Computed properties of TaNb2O6 (P42/mnm)

The starting structure is a calculated one from the Alexandria database (agm005648530).

How was it computed?
Our DFT code relaxed the cell in r2SCAN, with our DFT code's soft PAW datasets, plane waves to 500 eV, Gaussian smearing of 0.1 eV. That geometry also served for the hybrid HSE06 (our DFT code). A copy was also relaxed with PBEsol (our DFT code).

Computing times, on virtual CPUs of a shared AMD EPYC server
Method | k-points | One run
r2SCAN (our DFT code) | 7×7×4 | 62 s on 1 CPU
r2SCAN (GPAW) | 7×7×4 | not given
PBEsol (our DFT code) | 7×7×4 | 34 s on 1 CPU
TASK (VASP) | 7×7×4 | not given
r2SCAN (our DFT code, second run) | 7×7×4 | 39 s on 1 CPU
HSE06 (our DFT code) | 7×7×4 | 36 s on 8 CPUs
PBEsol+DMFT (w2dynamics) | 8×8×4 | not given
One run is the wall time to compute the 18-atom cell from scratch, at fixed geometry with those k-points, plus any analysis of its bands, orbitals and charges, which differs between methods. DMFT's k-points and times are for primitive cells, which can have fewer atoms, and one run covers its bands and all the iterations of its loop.

HSE06 tends to make a metal's bands too wide and its moments too large, so a GGA is often nearer to measurement. The density of states is a broadened average over interpolated bands, and can be 20% or more from the value at the Fermi level itself.

Where are the atoms?
The crystal is tetragonal (P42/mnm). Its primitive cell in fractional coordinates:
a, b, c = 4.922, 4.922, 8.825 Å; α, β, γ = 90°, 90°, 90°
O 0.2798 0.2798 0
O 0.7202 0.7202 0
O 0.2202 0.7798 0.5
O 0.7798 0.2202 0.5
O 0.2983 0.2983 0.3364
O 0.7017 0.7017 0.6636
O 0.2017 0.7983 0.8364
O 0.7983 0.2017 0.1636
O 0.7017 0.7017 0.3364
O 0.2983 0.2983 0.6636
O 0.7983 0.2017 0.8364
O 0.2017 0.7983 0.1636
Nb 0 0 0.3492
Nb 0 0 0.6508
Nb 0.5 0.5 0.8492
Nb 0.5 0.5 0.1508
Ta 0 0 0
Ta 0.5 0.5 0.5

What is known of its stability?
At 0 K, PBEsol finds it unstable, with imaginary vibration at the zone centre (down to 49i cm⁻¹).

What does the calculation predict?
Method | Formation energy (eV/atom) | Volume per atom (Å³) | Bulk modulus (GPa) | Density of states within 0.4 eV of E_F (states/eV per atom)
r2SCAN | −2.814 | 11.88 | n/a | 0.29
HSE06 | n/a | n/a | n/a | 0.22
PBEsol | −2.644 | 11.73 | 246 | 0.34

It has no band gap in r2SCAN, and the states at the Fermi level are mainly Nb d. It has none in HSE06 either. Dynamical mean-field theory (PBEsol+DMFT in w2dynamics; U = 3.1 eV and J = 0.48 eV on Nb d; a static U of 8 eV on O p) describes the paramagnet at 600 K. Such results depend on U and J, and some true Mott insulators stay metals. The paramagnet is a Fermi liquid. It has a mass enhancement of 1.2 and no large unscreened d moment.